Relaxed structures: MgSiO3

In MgSiO3, one Mg atom in 14 was replaced by Ru or Hf. All runs used one cell of 70 atoms, in which the atoms and the lattice relaxed.

Ru substituting for Mg in MgSiO3 (R-3), 1 in 14, relaxed in HSE06:
{"group": "R3", "cell": {"a": 12.492, "c": 13.635}, "sites": [["Mg", "3a", 0, 0, 0.1396], ["Mg", "9b", 0.0472, 0.2351, 0.8091], ["Mg", "9b", 0.0472, 0.2394, 0.5264], ["Mg", "9b", 0.1429, 0.7136, 0.1391], ["Mg", "9b", 0.1431, 0.7146, 0.861], ["O", "9b", 0.0089, 0.6571, 0.2606], ["O", "9b", 0.0179, 0.3435, 0.0743], ["O", "9b", 0.0285, 0.8937, 0.5898], ["O", "9b", 0.0382, 0.5524, 0.0729], ["O", "9b", 0.0395, 0.5812, 0.4068], ["O", "9b", 0.0565, 0.9237, 0.2604], ["O", "9b", 0.0574, 0.8968, 0.9308], ["O", "9b", 0.0661, 0.5816, 0.7413], ["O", "9b", 0.1238, 0.3703, 0.9281], ["O", "9b", 0.1332, 0.0539, 0.7341], ["O", "9b", 0.134, 0.0285, 0.4065], ["O", "9b", 0.1514, 0.3993, 0.5951], ["O", "9b", 0.153, 0.3714, 0.2596], ["O", "9b", 0.1632, 0.0583, 0.0756], ["Ru", "3a", 0, 0, 0.8463], ["Si", "3a", 0, 0, 0.3415], ["Si", "3a", 0, 0, 0.6512], ["Si", "9b", 0.047, 0.238, 0.0103], ["Si", "9b", 0.0476, 0.2381, 0.3253], ["Si", "9b", 0.1413, 0.7141, 0.34], ["Si", "9b", 0.1437, 0.715, 0.66]]}

Ru substituting for Mg in MgSiO3 (R-3), 1 in 14, relaxed in PBEsol:
{"group": "R3", "cell": {"a": 12.547, "c": 13.661}, "sites": [["Mg", "3a", 0, 0, 0.8605], ["Mg", "9b", 0.047, 0.8095, 0.5277], ["Mg", "9b", 0.0482, 0.8099, 0.8056], ["Mg", "9b", 0.141, 0.4272, 0.1403], ["Mg", "9b", 0.1463, 0.4326, 0.8572], ["O", "9b", 0.0074, 0.3231, 0.5919], ["O", "9b", 0.0184, 0.6764, 0.0732], ["O", "9b", 0.0284, 0.1341, 0.5932], ["O", "9b", 0.0366, 0.4568, 0.4055], ["O", "9b", 0.0382, 0.4866, 0.0742], ["O", "9b", 0.0536, 0.1328, 0.2659], ["O", "9b", 0.0585, 0.1634, 0.9238], ["O", "9b", 0.0659, 0.4845, 0.7384], ["O", "9b", 0.1249, 0.7523, 0.9261], ["O", "9b", 0.1327, 0.0762, 0.74], ["O", "9b", 0.1349, 0.1065, 0.4108], ["O", "9b", 0.1513, 0.7517, 0.5919], ["O", "9b", 0.1525, 0.781, 0.26], ["O", "9b", 0.1596, 0.1024, 0.0695], ["Ru", "3a", 0, 0, 0.1542], ["Si", "3a", 0, 0, 0.3492], ["Si", "3a", 0, 0, 0.6583], ["Si", "9b", 0.0471, 0.8077, 0.3265], ["Si", "9b", 0.0484, 0.8107, 0.0069], ["Si", "9b", 0.1421, 0.4287, 0.6559], ["Si", "9b", 0.1427, 0.4284, 0.3416]]}

Ru substituting for Mg in MgSiO3 (R-3), 1 in 14, relaxed in r2SCAN:
{"group": "R3", "cell": {"a": 12.512, "c": 13.642}, "sites": [["Mg", "3a", 0, 0, 0.8598], ["Mg", "9b", 0.0469, 0.8096, 0.5271], ["Mg", "9b", 0.048, 0.8097, 0.8061], ["Mg", "9b", 0.141, 0.4271, 0.1408], ["Mg", "9b", 0.1457, 0.432, 0.857], ["O", "9b", 0.0075, 0.3233, 0.5922], ["O", "9b", 0.0183, 0.6761, 0.0728], ["O", "9b", 0.0287, 0.1342, 0.5934], ["O", "9b", 0.0371, 0.4573, 0.4054], ["O", "9b", 0.0381, 0.4862, 0.074], ["O", "9b", 0.0537, 0.1335, 0.2663], ["O", "9b", 0.0582, 0.163, 0.9242], ["O", "9b", 0.0659, 0.4847, 0.7384], ["O", "9b", 0.1252, 0.7522, 0.9263], ["O", "9b", 0.1329, 0.0766, 0.7398], ["O", "9b", 0.1349, 0.1061, 0.4107], ["O", "9b", 0.151, 0.7519, 0.5917], ["O", "9b", 0.1524, 0.7808, 0.2603], ["O", "9b", 0.1611, 0.1035, 0.0691], ["Ru", "3a", 0, 0, 0.1537], ["Si", "3a", 0, 0, 0.3495], ["Si", "3a", 0, 0, 0.6581], ["Si", "9b", 0.0475, 0.8079, 0.3264], ["Si", "9b", 0.0484, 0.8104, 0.0069], ["Si", "9b", 0.1422, 0.4285, 0.6558], ["Si", "9b", 0.1428, 0.4286, 0.3418]]}

Hf substituting for Mg in MgSiO3 (R-3), 1 in 14, spin-polarized, relaxed in HSE06:
{"group": "R3", "cell": {"a": 12.529, "c": 13.738}, "sites": [["Hf", "3a", 0, 0, 0.8528], ["Mg", "3a", 0, 0, 0.141], ["Mg", "9b", 0.0469, 0.2397, 0.5265], ["Mg", "9b", 0.0476, 0.2391, 0.8065], ["Mg", "9b", 0.1417, 0.7132, 0.8621], ["Mg", "9b", 0.1432, 0.7125, 0.1386], ["O", "9b", 0.0093, 0.686, 0.5948], ["O", "9b", 0.0195, 0.3443, 0.0739], ["O", "9b", 0.0284, 0.8938, 0.5877], ["O", "9b", 0.0379, 0.5516, 0.0722], ["O", "9b", 0.0406, 0.5816, 0.4063], ["O", "9b", 0.0558, 0.9235, 0.2609], ["O", "9b", 0.0584, 0.8917, 0.9341], ["O", "9b", 0.0651, 0.5821, 0.7439], ["O", "9b", 0.1248, 0.3716, 0.9285], ["O", "9b", 0.1336, 0.0281, 0.406], ["O", "9b", 0.1347, 0.0541, 0.7301], ["O", "9b", 0.1511, 0.3999, 0.5958], ["O", "9b", 0.152, 0.37, 0.2588], ["O", "9b", 0.1634, 0.0578, 0.0756], ["Si", "3a", 0, 0, 0.3416], ["Si", "3a", 0, 0, 0.6476], ["Si", "9b", 0.0477, 0.2374, 0.325], ["Si", "9b", 0.0493, 0.2398, 0.0111], ["Si", "9b", 0.1423, 0.7161, 0.662], ["Si", "9b", 0.1427, 0.7155, 0.3386]]}

Hf substituting for Mg in MgSiO3 (R-3), 1 in 14, spin-polarized, relaxed in PBEsol:
{"group": "R3", "cell": {"a": 12.59, "c": 13.762}, "sites": [["Hf", "3a", 0, 0, 0.8523], ["Mg", "3a", 0, 0, 0.1407], ["Mg", "9b", 0.0469, 0.2395, 0.5266], ["Mg", "9b", 0.0476, 0.2394, 0.8066], ["Mg", "9b", 0.1418, 0.7132, 0.862], ["Mg", "9b", 0.1431, 0.7126, 0.1385], ["O", "9b", 0.0095, 0.6861, 0.5943], ["O", "9b", 0.0197, 0.3445, 0.0742], ["O", "9b", 0.0283, 0.8937, 0.5875], ["O", "9b", 0.0379, 0.5515, 0.0726], ["O", "9b", 0.0404, 0.5816, 0.4068], ["O", "9b", 0.0559, 0.9237, 0.2605], ["O", "9b", 0.0577, 0.8928, 0.9335], ["O", "9b", 0.0653, 0.5822, 0.7439], ["O", "9b", 0.1247, 0.3711, 0.9279], ["O", "9b", 0.1337, 0.0281, 0.4064], ["O", "9b", 0.1343, 0.0539, 0.7309], ["O", "9b", 0.1508, 0.3998, 0.5956], ["O", "9b", 0.1522, 0.3701, 0.2584], ["O", "9b", 0.1636, 0.0579, 0.0761], ["Si", "3a", 0, 0, 0.3419], ["Si", "3a", 0, 0, 0.6474], ["Si", "9b", 0.0475, 0.2374, 0.3247], ["Si", "9b", 0.0491, 0.2396, 0.0113], ["Si", "9b", 0.1424, 0.7154, 0.339], ["Si", "9b", 0.1426, 0.7164, 0.6618]]}

Hf substituting for Mg in MgSiO3 (R-3), 1 in 14, spin-polarized, relaxed in r2SCAN:
{"group": "R3", "cell": {"a": 12.55, "c": 13.733}, "sites": [["Hf", "3a", 0, 0, 0.8535], ["Mg", "3a", 0, 0, 0.1416], ["Mg", "9b", 0.047, 0.2397, 0.526], ["Mg", "9b", 0.0476, 0.2389, 0.807], ["Mg", "9b", 0.1418, 0.7134, 0.8615], ["Mg", "9b", 0.1432, 0.7126, 0.1392], ["O", "9b", 0.0091, 0.6859, 0.5945], ["O", "9b", 0.0192, 0.3441, 0.074], ["O", "9b", 0.0288, 0.8941, 0.5877], ["O", "9b", 0.0381, 0.5519, 0.0724], ["O", "9b", 0.0404, 0.5814, 0.4065], ["O", "9b", 0.0556, 0.9232, 0.2607], ["O", "9b", 0.0587, 0.8916, 0.9337], ["O", "9b", 0.0649, 0.5819, 0.7441], ["O", "9b", 0.1249, 0.3718, 0.9282], ["O", "9b", 0.1338, 0.0283, 0.4062], ["O", "9b", 0.1351, 0.0541, 0.7305], ["O", "9b", 0.1512, 0.3999, 0.5954], ["O", "9b", 0.152, 0.3701, 0.2585], ["O", "9b", 0.163, 0.0577, 0.0756], ["Si", "3a", 0, 0, 0.3421], ["Si", "3a", 0, 0, 0.6476], ["Si", "9b", 0.0477, 0.2374, 0.3245], ["Si", "9b", 0.0493, 0.2399, 0.0114], ["Si", "9b", 0.1423, 0.7161, 0.6616], ["Si", "9b", 0.1426, 0.7155, 0.3391]]}
